CrMoFe (Cmmm)

This crystal was built from Cr2Fe (Fmmm) by replacing 50% of the Cr by Mo in an ordered pattern.

How was it computed?
Quantum ESPRESSO relaxed the cell in PBEsol, with GBRV 1.5 ultrasoft PBEsol pseudopotentials, cutoffs of 50 Ry for the orbitals and 400 Ry for the density, and Gaussian smearing of 0.1 eV. A copy was also relaxed with the machine-learned potential MACE-MPA-0.

Computing times, on virtual CPUs of a shared Intel Xeon server
Method | k-points | One run
PBEsol (Quantum ESPRESSO) | 13×9×9 | 2.5 min on 16 CPUs
r2SCAN+SOC (VASP) | 13×9×9 | not given
SCAN+rVV10 (VASP) | 13×9×9 | not given
r2SCAN (VASP) | 13×9×9 | not given
MACE-MPA-0 | n/a | under 1 s on 1 CPU
PBEsol+DMFT (w2dynamics) | 12×10×10 | not given
One run is the wall time to compute the 6-atom cell from scratch, at fixed geometry with those k-points, plus any analysis of its bands, orbitals and charges, which differs between methods. DMFT's k-points and times are for primitive cells, which can have fewer atoms, and one run covers its bands and all the iterations of its loop.

The density of states is a broadened average over interpolated bands, and can be 20% or more from the value at the Fermi level itself. The spins were started parallel, and another order may lie lower.

What does the calculation predict?
Formation energy (eV/atom): PBEsol gives 0.087, MACE-MPA-0 gives 0.113
Spin moment per atom (μB): PBEsol gives 0.66
Volume per atom (Å³): PBEsol gives 12.48, MACE-MPA-0 gives 13.15
Bulk modulus (GPa): MACE-MPA-0 gives 216
Density of states within 0.4 eV of E_F (states/eV per atom): PBEsol gives 0.83

It has no band gap in PBEsol, and the states at the Fermi level are mainly Cr d and Fe d. Dynamical mean-field theory (PBEsol+DMFT in w2dynamics; U = 4.5 eV and J = 0.7 eV on Cr d; U = 6.6 eV and J = 0.82 eV on Fe d; U = 3.2 eV and J = 0.53 eV on Mo d) describes the paramagnet at 600 K. Such results depend on U and J. The paramagnet is a bad metal, in which d electrons of Fe scatter too strongly to form quasiparticles, so it has no mass enhancement. It has unscreened d moments of up to 1.7 μB.

What is known of its stability?
At 0 K, MACE-MPA-0 finds no imaginary vibration in a supercell of 24 atoms. In PBEsol it is unstable against its elements.

Where are the atoms?
data_CrMoFe
_symmetry_space_group_name_H-M 'Cmmm'
_symmetry_Int_Tables_number 65
_cell_length_a 4.047
_cell_length_b 12.362
_cell_length_c 2.993
_cell_angle_alpha 90
_cell_angle_beta 90
_cell_angle_gamma 90
loop_
_atom_site_label
_atom_site_fract_x
_atom_site_fract_y
_atom_site_fract_z
Cr1 0 0.1638 0.5
Mo1 0 0.3371 0
Fe1 0 0 0
Fe2 0 0.5 0.5